Crystal record: ZrTaNb2 (P4/mmm)

The starting structure is a calculated one from the Alexandria database (agm001146456).

r2SCAN: meta-GGA DFT (our DFT code), gave the structure
PBEsol: plane-wave DFT (our DFT code), relaxed for itself
PET-MAD-S 1.6: machine-learned potential, relaxed for itself
HSE06: hybrid DFT (our DFT code), relaxed for itself

Computing times, on virtual CPUs of a shared AMD EPYC server
Method | k-points | One run
r2SCAN (our DFT code) | 12×12×6 | 51 s on 1 CPU
r2SCAN (VASP) | 12×12×6 | not given
PBEsol (our DFT code) | 12×12×6 | 27 s on 1 CPU
mBEEF (VASP) | 12×12×6 | not given
TPSS (VASP) | 12×12×6 | not given
HSE06 (our DFT code) | 11×11×6 | 71 s on 6 CPUs
PET-MAD-S 1.6 | n/a | under 1 s on 1 CPU
One run is the wall time to compute the 4-atom cell from scratch, at fixed geometry with those k-points, plus any analysis of its bands, orbitals and charges, which differs between methods.

HSE06 tends to make a metal's bands too wide and its moments too large, so a GGA is often nearer to measurement. The density of states is a broadened average over interpolated bands, and can be 20% or more from the value at the Fermi level itself. The k-mesh alone can make changes of about 3% in the density of states, so its trend here is hardly resolved.

The crystal is tetragonal (P4/mmm). Its primitive cell in extended XYZ format, in Å:
4
Lattice="3.3368 0 0 0 3.3368 0 0 0 6.9122" pbc="T T T"
Zr 0 0 0
Nb 1.668 1.668 1.88
Nb 1.668 1.668 5.032
Ta 0 0 3.456

At 0 K, PBEsol finds no imaginary vibration at the zone centre. In r2SCAN it is unstable against its elements.

Property | r2SCAN | PBEsol | PET-MAD-S 1.6 | HSE06
Formation energy (eV/atom) | 0.071 | 0.056 | 0.046 | 0.093
Bulk modulus (GPa) | n/a | 150 | 115 | 145
Density of states within 0.4 eV of E_F (states/eV per atom) | 1.42 | 1.47 | n/a | 1.18
Shear modulus (GPa) | n/a | 33 | 33 | 37